Relaxed structures: Sr2ZrTiO6

In Sr2ZrTiO6, one Sr atom in 6 was replaced by Ca, Ba or La. All runs used one cell of 30 atoms, in which the atoms and the lattice relaxed.

Ca substituting for Sr in Sr2ZrTiO6 (I4/m), 1 in 6, relaxed in r2SCAN (VASP):
{"group": "I-4", "cell": {"a": 5.627, "c": 24.315}, "sites": [["Ca", "2c", 0, 0.5, 0.25], ["O", "4e", 0, 0, 0.0814], ["O", "4e", 0, 0, 0.2524], ["O", "4e", 0, 0, 0.414], ["O", "8g", 0.191, 0.2941, 0.3302], ["O", "8g", 0.1937, 0.2909, 0.6661], ["O", "8g", 0.1993, 0.2854, 0.0002], ["Sr", "2d", 0, 0.5, 0.75], ["Sr", "4f", 0, 0.5, 0.0844], ["Sr", "4f", 0, 0.5, 0.5827], ["Ti", "2a", 0, 0, 0], ["Ti", "4e", 0, 0, 0.3325], ["Zr", "2b", 0, 0, 0.5], ["Zr", "4e", 0, 0, 0.1674]]}

Ca substituting for Sr in Sr2ZrTiO6 (I4/m), 1 in 6, relaxed in PBEsol (Quantum ESPRESSO):
{"group": "I-4", "cell": {"a": 5.584, "c": 24.188}, "sites": [["Ca", "2c", 0, 0.5, 0.25], ["O", "4e", 0, 0, 0.0814], ["O", "4e", 0, 0, 0.2524], ["O", "4e", 0, 0, 0.4139], ["O", "8g", 0.1873, 0.2975, 0.33], ["O", "8g", 0.1899, 0.2943, 0.6659], ["O", "8g", 0.1947, 0.2897, 0.0003], ["Sr", "2d", 0, 0.5, 0.75], ["Sr", "4f", 0, 0.5, 0.0845], ["Sr", "4f", 0, 0.5, 0.5826], ["Ti", "2a", 0, 0, 0], ["Ti", "4e", 0, 0, 0.3325], ["Zr", "2b", 0, 0, 0.5], ["Zr", "4e", 0, 0, 0.1674]]}

Ba substituting for Sr in Sr2ZrTiO6 (I4/m), 1 in 6, relaxed in r2SCAN (VASP):
{"group": "I-4", "cell": {"a": 5.682, "c": 24.365}, "sites": [["Ba", "2c", 0, 0.5, 0.25], ["O", "4e", 0, 0, 0.0805], ["O", "4e", 0, 0, 0.2524], ["O", "4e", 0, 0, 0.4148], ["O", "8g", 0.2022, 0.283, 0.9999], ["O", "8g", 0.2087, 0.2765, 0.6666], ["O", "8g", 0.2122, 0.2728, 0.3362], ["Sr", "2d", 0, 0.5, 0.75], ["Sr", "4f", 0, 0.5, 0.0824], ["Sr", "4f", 0, 0.5, 0.5837], ["Ti", "2a", 0, 0, 0], ["Ti", "4e", 0, 0, 0.3343], ["Zr", "2b", 0, 0, 0.5], ["Zr", "4e", 0, 0, 0.1659]]}

Ba substituting for Sr in Sr2ZrTiO6 (I4/m), 1 in 6, relaxed in PBEsol (Quantum ESPRESSO):
{"group": "I-4", "cell": {"a": 5.639, "c": 24.249}, "sites": [["Ba", "2a", 0, 0, 0], ["O", "4f", 0, 0.5, 0.0024], ["O", "4f", 0, 0.5, 0.1648], ["O", "4f", 0, 0.5, 0.6695], ["O", "8g", 0.1975, 0.7874, 0.7499], ["O", "8g", 0.2033, 0.7817, 0.4169], ["O", "8g", 0.2069, 0.7777, 0.0867], ["Sr", "2b", 0, 0, 0.5], ["Sr", "4e", 0, 0, 0.1678], ["Sr", "4e", 0, 0, 0.3338], ["Ti", "2d", 0, 0.5, 0.75], ["Ti", "4f", 0, 0.5, 0.0844], ["Zr", "2c", 0, 0.5, 0.25], ["Zr", "4f", 0, 0.5, 0.5841]]}

La substituting for Sr in Sr2ZrTiO6 (I4/m), 1 in 6, relaxed in r2SCAN (VASP):
{"group": "I-4", "cell": {"a": 5.653, "c": 24.397}, "sites": [["La", "2c", 0, 0.5, 0.25], ["O", "4e", 0, 0, 0.0816], ["O", "4e", 0, 0, 0.2518], ["O", "4e", 0, 0, 0.4138], ["O", "8g", 0.191, 0.296, 0.33], ["O", "8g", 0.1974, 0.2887, 0.6675], ["O", "8g", 0.2022, 0.2839, 0.9999], ["Sr", "2d", 0, 0.5, 0.75], ["Sr", "4f", 0, 0.5, 0.0823], ["Sr", "4f", 0, 0.5, 0.5818], ["Ti", "2a", 0, 0, 0], ["Ti", "4e", 0, 0, 0.3336], ["Zr", "2b", 0, 0, 0.5], ["Zr", "4e", 0, 0, 0.166]]}

La substituting for Sr in Sr2ZrTiO6 (I4/m), 1 in 6, relaxed in PBEsol (Quantum ESPRESSO):
{"group": "I-4", "cell": {"a": 5.609, "c": 24.253}, "sites": [["La", "2a", 0, 0, 0], ["O", "4f", 0, 0.5, 0.0019], ["O", "4f", 0, 0.5, 0.1638], ["O", "4f", 0, 0.5, 0.6685], ["O", "8g", 0.1882, 0.7983, 0.0801], ["O", "8g", 0.1944, 0.7912, 0.4175], ["O", "8g", 0.1982, 0.7875, 0.7499], ["Sr", "2b", 0, 0, 0.5], ["Sr", "4e", 0, 0, 0.1676], ["Sr", "4e", 0, 0, 0.3319], ["Ti", "2d", 0, 0.5, 0.75], ["Ti", "4f", 0, 0.5, 0.0836], ["Zr", "2c", 0, 0.5, 0.25], ["Zr", "4f", 0, 0.5, 0.584]]}
